Computed properties of V3Ni2 (C2/c)

This crystal was modelled from Mn3Co2 (C2/c) by replacing Mn by V, then replacing Co by Ni.

The geometry is from r2SCAN (500 eV cutoff) under symmetry constraints. Values from the hybrid HSE06 and the machine-learned potential MACE-MPA-0 follow a separate relaxation.

Computing times, on virtual CPUs of a shared AMD EPYC server
Method | k-points | One run
r2SCAN | 8×8×5 | 1.7 min on 1 CPU
r2SCAN+rVV10 | 8×8×5 | 67 s on 1 CPU
HSE06 | 8×8×5 | 2.7 min on 8 CPUs
MACE-MPA-0 | n/a | under 1 s on 1 CPU
One run is the wall time to compute the 10-atom cell from scratch, at fixed geometry with those k-points, plus any analysis of its bands, orbitals and charges, which differs between methods.

The properties listed below are for a state with no moment on Ni. HSE06 tends to make a metal's bands too wide and its moments too large, so a GGA is often nearer to measurement. The density of states is a broadened average over interpolated bands, and can be 20% or more from the value at the Fermi level itself.

{"space_group": "C2/c (No. 15)", "abc_angstrom": [8.697, 4.6, 6.525], "angles": [90, 112.95, 90], "sites": [["V", "4e", 0, 0.1819, 0.75], ["V", "8f", 0.186, 0.1511, 0.1441], ["Ni", "8f", 0.1028, 0.3382, 0.4519]]}

Property | Method and value
Formation energy (eV/atom) | r2SCAN gives −0.037, HSE06 gives 0.032, MACE-MPA-0 gives −0.038
Volume per atom (Å³) | r2SCAN gives 12.02, HSE06 gives 11.90, MACE-MPA-0 gives 12.25
Density of states within 0.4 eV of E_F (states/eV per atom) | r2SCAN gives 1.16, HSE06 gives 0.75

It has no band gap in r2SCAN, and the states at the Fermi level are mainly V d and Ni d. It has none in HSE06 either.

At 0 K, PBEsol in a DFT program finds a vibration that is very soft or unstable.